Relaxed structures: La4Ir3Ga

In La4Ir3Ga, one Ir atom in 12 (site 2 of 3) was replaced by Fe, Co or Pt. All runs used one cell of 32 atoms, in which the atoms and the lattice relaxed.

La4Ir3Ga (Pmm2), relaxed in r2SCAN:
{"group": "Pmm2", "cell": {"a": 4.058, "b": 4.434, "c": 11.081}, "sites": [["Ga", "1d", 0.5, 0.5, 0.0828], ["Ir", "1a", 0, 0, 0.7371], ["Ir", "1b", 0, 0.5, 0.5529], ["Ir", "1c", 0.5, 0, 0.2036], ["La", "1a", 0, 0, 0.9995], ["La", "1b", 0, 0.5, 0.2963], ["La", "1c", 0.5, 0, 0.51], ["La", "1d", 0.5, 0.5, 0.7707]]}

La4Ir3Ga (Pmm2), relaxed in PBEsol:
{"group": "Pmm2", "cell": {"a": 3.996, "b": 4.39, "c": 10.92}, "sites": [["Ga", "1d", 0.5, 0.5, 0.0809], ["Ir", "1a", 0, 0, 0.7353], ["Ir", "1b", 0, 0.5, 0.5545], ["Ir", "1c", 0.5, 0, 0.2063], ["La", "1a", 0, 0, 0.9991], ["La", "1b", 0, 0.5, 0.2964], ["La", "1c", 0.5, 0, 0.5089], ["La", "1d", 0.5, 0.5, 0.7714]]}

La4Ir3Ga (Pmm2), relaxed in HSE06:
{"group": "Pmm2", "cell": {"a": 4.038, "b": 4.462, "c": 11.046}, "sites": [["Ga", "1d", 0.5, 0.5, 0.084], ["Ir", "1a", 0, 0, 0.735], ["Ir", "1b", 0, 0.5, 0.5535], ["Ir", "1c", 0.5, 0, 0.202], ["La", "1a", 0, 0, 0.9995], ["La", "1b", 0, 0.5, 0.2977], ["La", "1c", 0.5, 0, 0.5107], ["La", "1d", 0.5, 0.5, 0.7705]]}

Fe substituting for Ir (site 2 of 3) in La4Ir3Ga (Pmm2), 1 in 12, spin-polarized, relaxed in r2SCAN:
{"group": "Fmm2", "cell": {"a": 9.075, "b": 16.802, "c": 21.352}, "sites": [["Fe", "4a", 0, 0, 0.9527], ["Ga", "8c", 0, 0.1165, 0.2091], ["Ga", "8c", 0, 0.121, 0.7059], ["Ir", "4a", 0, 0, 0.4563], ["Ir", "8b", 0.25, 0.25, 0.3785], ["Ir", "8c", 0, 0.2475, 0.9765], ["Ir", "8d", 0.2374, 0, 0.9077], ["Ir", "16e", 0.2485, 0.119, 0.1457], ["La", "4a", 0, 0, 0.0989], ["La", "4a", 0, 0, 0.5963], ["La", "8b", 0.25, 0.25, 0.2424], ["La", "8c", 0, 0.1352, 0.3643], ["La", "8c", 0, 0.1365, 0.8625], ["La", "8c", 0, 0.2461, 0.1053], ["La", "8d", 0.2458, 0, 0.7501], ["La", "16e", 0.2453, 0.1343, 0.5006]]}

Fe substituting for Ir (site 2 of 3) in La4Ir3Ga (Pmm2), 1 in 12, spin-polarized, relaxed in PBEsol:
{"group": "Fmm2", "cell": {"a": 8.923, "b": 16.365, "c": 21.252}, "sites": [["Fe", "4a", 0, 0, 0.9541], ["Ga", "8c", 0, 0.1164, 0.2093], ["Ga", "8c", 0, 0.12, 0.7079], ["Ir", "4a", 0, 0, 0.4589], ["Ir", "8b", 0.25, 0.25, 0.3798], ["Ir", "8c", 0, 0.2485, 0.9753], ["Ir", "8d", 0.2352, 0, 0.904], ["Ir", "16e", 0.2493, 0.1193, 0.1452], ["La", "4a", 0, 0, 0.0967], ["La", "4a", 0, 0, 0.5966], ["La", "8b", 0.25, 0.25, 0.2436], ["La", "8c", 0, 0.1326, 0.3639], ["La", "8c", 0, 0.1339, 0.8626], ["La", "8c", 0, 0.2477, 0.1052], ["La", "8d", 0.247, 0, 0.7523], ["La", "16e", 0.2467, 0.1327, 0.4999]]}

Co substituting for Ir (site 2 of 3) in La4Ir3Ga (Pmm2), 1 in 12, relaxed in r2SCAN:
{"group": "Fmm2", "cell": {"a": 9.018, "b": 16.327, "c": 21.524}, "sites": [["Co", "4a", 0, 0, 0.9796], ["Ga", "8c", 0, 0.1178, 0.2051], ["Ga", "8c", 0, 0.1244, 0.7088], ["Ir", "4a", 0, 0, 0.4717], ["Ir", "8b", 0.25, 0.25, 0.3805], ["Ir", "8c", 0, 0.2489, 0.9732], ["Ir", "8d", 0.2375, 0, 0.8907], ["Ir", "16e", 0.2483, 0.1241, 0.6469], ["La", "4a", 0, 0, 0.0886], ["La", "4a", 0, 0, 0.6004], ["La", "8b", 0.25, 0.25, 0.2481], ["La", "8c", 0, 0.1243, 0.8653], ["La", "8c", 0, 0.1258, 0.3647], ["La", "8c", 0, 0.2492, 0.1021], ["La", "8d", 0.2481, 0, 0.7497], ["La", "16e", 0.2459, 0.1275, 0.4975]]}

Co substituting for Ir (site 2 of 3) in La4Ir3Ga (Pmm2), 1 in 12, relaxed in PBEsol:
{"group": "Fmm2", "cell": {"a": 8.821, "b": 15.99, "c": 21.575}, "sites": [["Co", "4a", 0, 0, 0.5289], ["Ga", "8c", 0, 0.1206, 0.2918], ["Ga", "8c", 0, 0.124, 0.7904], ["Ir", "4a", 0, 0, 0.0284], ["Ir", "8b", 0.25, 0.25, 0.1183], ["Ir", "8c", 0, 0.2497, 0.5268], ["Ir", "8d", 0.2408, 0, 0.6119], ["Ir", "16e", 0.2498, 0.123, 0.8539], ["La", "4a", 0, 0, 0.4046], ["La", "4a", 0, 0, 0.8991], ["La", "8b", 0.25, 0.25, 0.2513], ["La", "8c", 0, 0.1254, 0.1354], ["La", "8c", 0, 0.1258, 0.6356], ["La", "8c", 0, 0.2497, 0.3977], ["La", "8d", 0.2485, 0, 0.7484], ["La", "16e", 0.2496, 0.1259, 0.0034]]}

Pt substituting for Ir (site 2 of 3) in La4Ir3Ga (Pmm2), 1 in 12, relaxed in r2SCAN:
{"group": "Fmm2", "cell": {"a": 8.866, "b": 16.223, "c": 22.251}, "sites": [["Ga", "8c", 0, 0.1238, 0.2901], ["Ga", "8c", 0, 0.1251, 0.7917], ["Ir", "4a", 0, 0, 0.0266], ["Ir", "8b", 0.25, 0.25, 0.1192], ["Ir", "8c", 0, 0.2477, 0.5259], ["Ir", "8d", 0.2496, 0, 0.118], ["Ir", "16e", 0.249, 0.124, 0.3521], ["La", "4a", 0, 0, 0.3958], ["La", "4a", 0, 0, 0.8977], ["La", "8b", 0.25, 0.25, 0.2507], ["La", "8c", 0, 0.1251, 0.1359], ["La", "8c", 0, 0.1268, 0.6361], ["La", "8c", 0, 0.248, 0.397], ["La", "8d", 0.2486, 0, 0.7491], ["La", "16e", 0.2444, 0.1271, 0.0052], ["Pt", "4a", 0, 0, 0.529]]}

Pt substituting for Ir (site 2 of 3) in La4Ir3Ga (Pmm2), 1 in 12, relaxed in PBEsol:
{"group": "Fmm2", "cell": {"a": 8.789, "b": 15.977, "c": 21.889}, "sites": [["Ga", "8c", 0, 0.1239, 0.2106], ["Ga", "8c", 0, 0.1251, 0.7093], ["Ir", "4a", 0, 0, 0.4726], ["Ir", "8b", 0.25, 0.25, 0.3818], ["Ir", "8c", 0, 0.2474, 0.9733], ["Ir", "8d", 0.2497, 0, 0.3829], ["Ir", "16e", 0.2492, 0.124, 0.1465], ["La", "4a", 0, 0, 0.1037], ["La", "4a", 0, 0, 0.6021], ["La", "8b", 0.25, 0.25, 0.2496], ["La", "8c", 0, 0.1253, 0.3638], ["La", "8c", 0, 0.1266, 0.8634], ["La", "8c", 0, 0.2483, 0.1028], ["La", "8d", 0.2488, 0, 0.7511], ["La", "16e", 0.2448, 0.1268, 0.4955], ["Pt", "4a", 0, 0, 0.9706]]}

Pt substituting for Ir (site 2 of 3) in La4Ir3Ga (Pmm2), 1 in 12, relaxed in HSE06:
{"group": "Fmm2", "cell": {"a": 8.916, "b": 16.147, "c": 22.197}, "sites": [["Ga", "8c", 0, 0.124, 0.2094], ["Ga", "8c", 0, 0.125, 0.7078], ["Ir", "4a", 0, 0, 0.473], ["Ir", "8b", 0.25, 0.25, 0.3819], ["Ir", "8c", 0, 0.2477, 0.9737], ["Ir", "8d", 0.2496, 0, 0.3831], ["Ir", "16e", 0.249, 0.1239, 0.1487], ["La", "4a", 0, 0, 0.1037], ["La", "4a", 0, 0, 0.6015], ["La", "8b", 0.25, 0.25, 0.2494], ["La", "8c", 0, 0.1252, 0.3641], ["La", "8c", 0, 0.1269, 0.864], ["La", "8c", 0, 0.2481, 0.1024], ["La", "8d", 0.2489, 0, 0.7509], ["La", "16e", 0.2443, 0.1271, 0.4943], ["Pt", "4a", 0, 0, 0.9704]]}
